SnPBr (F-43m)

The starting structure is that of SnS2 (Fd-3m), with S replaced by equal parts of P and Br in one ordered arrangement.

How was it computed?
The geometry is from PBE (GPAW, 550 eV cutoff) under symmetry constraints. Single-point runs followed with r2SCAN+rVV10 (VASP). Values from the machine-learned potential PET-OMAD-S follow a separate relaxation.

Computing times, on virtual CPUs of a shared server
Method | k-points | One run
PBE (GPAW) | 5×5×5 | 3.7 min on 4 CPUs
r2SCAN+rVV10 (VASP) | 5×5×5 | not given
PET-OMAD-S | n/a | under 1 s on 1 CPU
One run is the wall time to compute the 12-atom cell from scratch, at fixed geometry with those k-points, plus any analysis of its bands, orbitals and charges, which differs between methods.

A machine-learned potential finds that this structure, once disturbed, distorts and gains at least 34 meV per atom. The formation energy's elemental references include the Br2 molecule and orthorhombic P.

Where are the atoms?
The crystal is cubic (F-43m). Its primitive cell in fractional coordinates:
a, b, c = 7.957, 7.957, 7.957 Å; α, β, γ = 60°, 60°, 60°
P 0.1243 0.1243 0.6271
P 0.6271 0.1243 0.1243
P 0.1243 0.1243 0.1243
P 0.1243 0.6271 0.1243
Br 0.6177 0.6177 0.147
Br 0.147 0.6177 0.6177
Br 0.6177 0.6177 0.6177
Br 0.6177 0.147 0.6177
Sn 0.3549 0.3549 0.9352
Sn 0.9352 0.3549 0.3549
Sn 0.3549 0.3549 0.3549
Sn 0.3549 0.9352 0.3549

What does the calculation predict?
Property | Method and value
Band gap (eV) | PBE gives 0.00, r2SCAN+rVV10 gives 0.17
Formation energy (eV/atom) | PBE gives −0.122, PET-OMAD-S gives −0.122
Volume per atom (Å³) | PBE gives 29.68, PET-OMAD-S gives 27.24
Bulk modulus (GPa) | PET-OMAD-S gives 20

It has no band gap in PBE, and the states at the Fermi level are mainly Br p, P p and Sn s.

What is known of its stability?
At 0 K, PET-OMAD-S finds no imaginary vibration at the zone centre.